Relaxed structures: InGaN2

In InGaN2, a fraction x of the Ga atoms was replaced by Al. Every composition used one cell of 12 atoms with 3 of these sites, and the atoms and the lattice relaxed.

In3AlGa2N6 (Cm), relaxed in PBE (VASP):
{"group": "Cm", "cell": {"a": 12.526, "b": 3.365, "c": 7.992, "beta": 104.85}, "sites": [["Al", "2a", 0.446, 0, 0.8869], ["Ga", "2a", 0.0495, 0, 0.6143], ["Ga", "2a", 0.3916, 0, 0.274], ["In", "2a", 0.1035, 0, 0.2238], ["In", "2a", 0.2251, 0.5, 0.9422], ["In", "2a", 0.2815, 0.5, 0.556], ["N", "2a", 0.0582, 0.5, 0.7584], ["N", "2a", 0.1715, 0, 0.5007], ["N", "2a", 0.2445, 0, 0.1147], ["N", "2a", 0.3672, 0.5, 0.8287], ["N", "2a", 0.4124, 0.5, 0.4189], ["N", "2a", 0.4991, 0, 0.1314]]}

In3Al2GaN6 (Cm), relaxed in PBE (VASP):
{"group": "Cm", "cell": {"a": 12.47, "b": 3.344, "c": 7.943, "beta": 104.89}, "sites": [["Al", "2a", 0.3917, 0, 0.2742], ["Al", "2a", 0.4457, 0, 0.8881], ["Ga", "2a", 0.0491, 0, 0.6131], ["In", "2a", 0.1026, 0, 0.2231], ["In", "2a", 0.2258, 0.5, 0.9442], ["In", "2a", 0.2827, 0.5, 0.5536], ["N", "2a", 0.0584, 0.5, 0.7594], ["N", "2a", 0.1719, 0, 0.5007], ["N", "2a", 0.2475, 0, 0.1206], ["N", "2a", 0.367, 0.5, 0.8278], ["N", "2a", 0.4124, 0.5, 0.4108], ["N", "2a", 0.4953, 0, 0.1343]]}

InAlN2 (Cm), relaxed in PBE (VASP):
{"group": "Cm", "cell": {"a": 12.415, "b": 3.325, "c": 7.885, "beta": 104.79}, "sites": [["Al", "2a", 0.0483, 0, 0.6133], ["Al", "2a", 0.3927, 0, 0.2759], ["Al", "2a", 0.4466, 0, 0.886], ["In", "2a", 0.1028, 0, 0.2252], ["In", "2a", 0.2249, 0.5, 0.9423], ["In", "2a", 0.2814, 0.5, 0.5527], ["N", "2a", 0.0574, 0.5, 0.7509], ["N", "2a", 0.169, 0, 0.5056], ["N", "2a", 0.2479, 0, 0.1216], ["N", "2a", 0.3675, 0.5, 0.827], ["N", "2a", 0.4157, 0.5, 0.4161], ["N", "2a", 0.4957, 0, 0.1335]]}
